Relaxed structures: AgBrCl

One point defect at a time was put into a sheet of AgBrCl: Cl vacancy; Ag vacancy; Br vacancy. The perfect cell has 36 atoms. Its lattice was held, and the atoms relaxed.

A sheet of AgBrCl, relaxed in r2SCAN:
36
Lattice="10.7793 7.4708 0 -10.7793 7.4708 0 0 0 16.1409" pbc="T T F"
Br -4.491 4.678 6.441
Br -0.898 4.678 6.441
Br 2.695 4.678 6.441
Br 6.288 4.678 6.441
Br -0.898 12.149 6.441
Br 2.695 12.149 6.441
Cl 0.898 0.959 6.664
Cl -6.288 8.43 6.664
Cl -2.695 8.43 6.664
Cl 0.898 8.43 6.664
Cl 4.491 8.43 6.664
Cl 8.084 8.43 6.664
Ag -6.288 5.655 8.011
Ag -2.695 5.655 8.011
Ag 0.898 5.655 8.011
Ag 4.491 5.655 8.011
Ag 8.084 5.655 8.011
Ag 0.898 13.126 8.011
Ag -0.898 1.816 8.13
Ag -8.084 9.287 8.13
Ag -4.491 9.287 8.13
Ag -0.898 9.287 8.13
Ag 2.695 9.287 8.13
Ag 6.288 9.287 8.13
Cl -8.084 6.512 9.477
Cl -4.491 6.512 9.477
Cl -0.898 6.512 9.477
Cl 2.695 6.512 9.477
Cl 6.288 6.512 9.477
Cl -0.898 13.983 9.477
Br -2.695 2.793 9.7
Br 0.898 2.793 9.7
Br -6.288 10.264 9.7
Br -2.695 10.264 9.7
Br 0.898 10.264 9.7
Br 4.491 10.264 9.7

A sheet of AgBrCl, relaxed in PBEsol:
36
Lattice="10.6464 7.4219 0 -10.6464 7.4219 0 0 0 16.1409" pbc="T T F"
Br -4.436 4.633 6.471
Br -0.887 4.633 6.471
Br 2.662 4.633 6.471
Br 6.21 4.633 6.471
Br -0.887 12.054 6.471
Br 2.662 12.054 6.471
Cl 0.887 0.948 6.686
Cl -6.21 8.369 6.686
Cl -2.662 8.369 6.686
Cl 0.887 8.369 6.686
Cl 4.436 8.369 6.686
Cl 7.985 8.369 6.686
Ag -6.21 5.611 8.017
Ag -2.662 5.611 8.017
Ag 0.887 5.611 8.017
Ag 4.436 5.611 8.017
Ag 7.985 5.611 8.017
Ag 0.887 13.033 8.017
Ag -0.887 1.81 8.124
Ag -7.985 9.232 8.124
Ag -4.436 9.232 8.124
Ag -0.887 9.232 8.124
Ag 2.662 9.232 8.124
Ag 6.21 9.232 8.124
Cl -7.985 6.474 9.455
Cl -4.436 6.474 9.455
Cl -0.887 6.474 9.455
Cl 2.662 6.474 9.455
Cl 6.21 6.474 9.455
Cl -0.887 13.896 9.455
Br -2.662 2.789 9.669
Br 0.887 2.789 9.669
Br -6.21 10.211 9.669
Br -2.662 10.211 9.669
Br 0.887 10.211 9.669
Br 4.436 10.211 9.669

A neutral Cl vacancy in a sheet of AgBrCl, 36-atom cell, relaxed in r2SCAN:
35
Lattice="10.7793 7.4708 0 -10.7793 7.4708 0 0 0 16.1409" pbc="T T F"
Br -1.204 4.462 6.26
Br -4.186 11.933 6.26
Br 2.695 4.81 6.422
Br -4.623 4.65 6.519
Br -0.767 12.121 6.519
Cl 0.896 0.968 6.64
Cl -6.285 8.438 6.64
Br 2.695 12.15 6.562
Cl -2.642 8.348 6.684
Cl 8.032 8.348 6.684
Cl 0.941 8.328 6.855
Cl 4.448 8.328 6.855
Ag 0.707 5.655 7.733
Ag 4.683 5.655 7.733
Ag 2.695 1.925 8
Ag -2.708 5.612 7.986
Ag 8.098 5.612 7.986
Ag -0.944 1.863 8.076
Ag -6.306 5.715 8.113
Ag -4.446 9.334 8.076
Ag 0.916 13.186 8.113
Ag -0.938 9.239 8.243
Ag 6.327 9.239 8.243
Ag 2.695 9.402 8.211
Cl -0.888 6.448 9.435
Cl 6.277 6.448 9.435
Br 0.924 2.937 9.542
Cl -4.447 6.556 9.491
Br -6.314 10.408 9.542
Cl -0.943 14.027 9.491
Cl -8.084 6.624 9.555
Br -2.655 2.826 9.757
Br -2.734 10.297 9.757
Br 0.874 10.272 9.797
Br 4.515 10.272 9.797

A neutral Cl vacancy in a sheet of AgBrCl, 36-atom cell, relaxed in PBEsol:
35
Lattice="10.6464 7.4219 0 -10.6464 7.4219 0 0 0 16.1409" pbc="T T F"
Br -1.228 4.417 6.272
Br -4.095 11.839 6.272
Br 2.662 4.786 6.437
Br -4.607 4.595 6.543
Br -0.716 12.017 6.543
Cl 0.875 0.951 6.641
Cl -6.198 8.373 6.641
Br 2.662 12.061 6.635
Cl -2.601 8.284 6.72
Cl 7.924 8.284 6.72
Cl 0.944 8.21 6.926
Cl 4.379 8.21 6.926
Ag 0.673 5.584 7.727
Ag 4.65 5.584 7.727
Ag -0.921 1.878 8.039
Ag 2.662 1.939 7.96
Ag -2.704 5.569 7.985
Ag -4.403 9.3 8.039
Ag -2.619 12.991 7.985
Ag -6.216 5.686 8.144
Ag 0.892 13.108 8.144
Ag 2.662 9.37 8.221
Ag -0.908 9.163 8.251
Ag 6.231 9.163 8.251
Cl -0.887 6.385 9.41
Cl 6.21 6.385 9.41
Br 0.906 2.98 9.475
Cl -4.387 6.539 9.489
Cl -7.985 6.605 9.541
Br -6.229 10.402 9.475
Cl -0.936 13.961 9.489
Br -2.619 2.817 9.702
Br -2.704 10.239 9.702
Br 0.844 10.23 9.785
Br 4.479 10.23 9.785

A neutral Ag vacancy in a sheet of AgBrCl, 36-atom cell, relaxed in r2SCAN:
35
Lattice="10.7793 7.4708 0 -10.7793 7.4708 0 0 0 16.1409" pbc="T T F"
Br -0.872 12.143 6.386
Br 2.669 12.143 6.386
Br -4.403 4.728 6.509
Br 6.2 4.728 6.509
Cl 0.898 1.027 6.648
Br -0.961 4.673 6.573
Br 2.758 4.673 6.573
Cl -2.705 8.509 6.613
Cl 0.898 8.451 6.621
Cl 4.502 8.509 6.613
Cl -6.317 8.445 6.694
Cl 8.113 8.445 6.694
Ag -6.355 5.656 7.986
Ag -2.653 5.651 8.031
Ag 4.45 5.651 8.031
Ag 8.152 5.656 7.986
Ag 0.898 13.13 7.977
Ag -0.871 1.913 8.117
Ag 2.667 1.913 8.117
Ag -0.87 9.176 8.14
Ag 2.667 9.176 8.14
Ag -4.49 9.286 8.123
Ag 6.287 9.286 8.123
Cl -4.437 6.47 9.411
Cl 6.234 6.47 9.411
Cl -1.05 6.556 9.439
Cl 2.846 6.556 9.439
Cl -8.117 6.503 9.483
Cl -0.866 13.974 9.483
Br -2.706 2.709 9.745
Br 0.898 2.789 9.742
Br -6.277 10.18 9.745
Br -2.662 10.234 9.663
Br 0.898 10.189 9.703
Br 4.459 10.234 9.663

A neutral Ag vacancy in a sheet of AgBrCl, 36-atom cell, relaxed in PBEsol:
35
Lattice="10.6464 7.4219 0 -10.6464 7.4219 0 0 0 16.1409" pbc="T T F"
Br -0.875 12.058 6.401
Br 2.649 12.058 6.401
Br -0.938 4.613 6.614
Br 2.713 4.613 6.614
Br -4.356 4.685 6.551
Br 6.131 4.685 6.551
Cl -2.673 8.449 6.629
Cl 0.887 8.402 6.639
Cl 4.447 8.449 6.629
Cl 0.887 1.011 6.657
Cl -6.234 8.392 6.696
Cl 8.009 8.392 6.696
Ag -6.283 5.608 7.991
Ag -2.589 13.03 7.991
Ag 0.887 13.035 7.973
Ag -0.865 1.928 8.08
Ag 2.64 1.928 8.08
Ag -2.618 5.616 8.055
Ag 4.392 5.616 8.055
Ag -4.436 9.23 8.112
Ag 6.211 9.23 8.112
Ag -0.864 9.097 8.15
Ag 2.638 9.097 8.15
Cl -4.411 6.436 9.393
Cl 6.185 6.436 9.393
Cl -1.039 6.559 9.448
Cl 2.814 6.559 9.448
Cl -8.01 6.453 9.461
Cl -0.862 13.875 9.461
Br -2.633 10.169 9.639
Br 4.407 10.169 9.639
Br -2.67 2.693 9.714
Br 0.887 2.75 9.71
Br -6.202 10.115 9.714
Br 0.887 10.141 9.67

A neutral Br vacancy in a sheet of AgBrCl, 36-atom cell, relaxed in r2SCAN:
35
Lattice="10.7793 7.4708 0 -10.7793 7.4708 0 0 0 16.1409" pbc="T T F"
Br -4.48 4.648 6.434
Br -0.909 12.119 6.434
Br 2.695 12.113 6.441
Br -0.857 4.704 6.474
Br 6.247 4.704 6.474
Cl 0.883 0.971 6.587
Cl -6.272 8.442 6.587
Cl -2.67 8.407 6.603
Cl 8.06 8.407 6.603
Cl 0.908 8.293 6.781
Cl 4.481 8.293 6.781
Ag -0.944 1.869 8.035
Ag -6.266 5.636 7.956
Ag -2.68 5.667 8.019
Ag 8.069 5.667 8.019
Ag -8.084 9.23 8.044
Ag -4.446 9.34 8.035
Ag 0.876 13.107 7.956
Ag 0.736 5.66 8.236
Ag 4.654 5.66 8.236
Ag -0.945 9.229 8.176
Ag 2.695 9.173 8.214
Ag 6.334 9.229 8.176
Cl -8.084 6.51 9.374
Cl -4.559 6.547 9.424
Cl -0.831 14.018 9.424
Br 0.931 2.883 9.532
Cl 2.695 6.388 9.468
Br -6.321 10.354 9.532
Br -2.665 2.874 9.682
Cl -1.167 6.672 9.658
Cl 6.557 6.672 9.658
Br 0.908 10.227 9.704
Br 4.482 10.227 9.704
Br -2.725 10.345 9.682

A neutral Br vacancy in a sheet of AgBrCl, 36-atom cell, relaxed in PBEsol:
35
Lattice="10.6464 7.4219 0 -10.6464 7.4219 0 0 0 16.1409" pbc="T T F"
Br -4.44 4.605 6.469
Br -0.871 4.693 6.514
Br 6.195 4.693 6.514
Br -0.884 12.027 6.469
Br 2.662 12.022 6.486
Cl 0.854 0.943 6.58
Cl -2.629 8.348 6.621
Cl 7.952 8.348 6.621
Cl -6.177 8.365 6.58
Cl 0.894 8.172 6.822
Cl 4.429 8.172 6.822
Ag -0.924 1.881 7.994
Ag -6.19 5.6 7.979
Ag -2.677 5.631 8.043
Ag 8 5.631 8.043
Ag -7.985 9.139 8.017
Ag -4.399 9.303 7.994
Ag 0.867 13.022 7.979
Ag -0.918 9.15 8.174
Ag 2.662 9.085 8.224
Ag 6.241 9.15 8.174
Ag 0.713 5.605 8.275
Ag 4.61 5.605 8.275
Br 0.926 2.927 9.443
Cl -7.985 6.498 9.364
Cl -4.515 6.529 9.426
Br -6.25 10.348 9.443
Cl -0.808 13.951 9.426
Cl 2.662 6.327 9.472
Br -2.633 2.865 9.622
Cl -1.177 6.647 9.649
Cl 6.5 6.647 9.649
Br -2.69 10.287 9.622
Br 0.891 10.169 9.678
Br 4.433 10.169 9.678
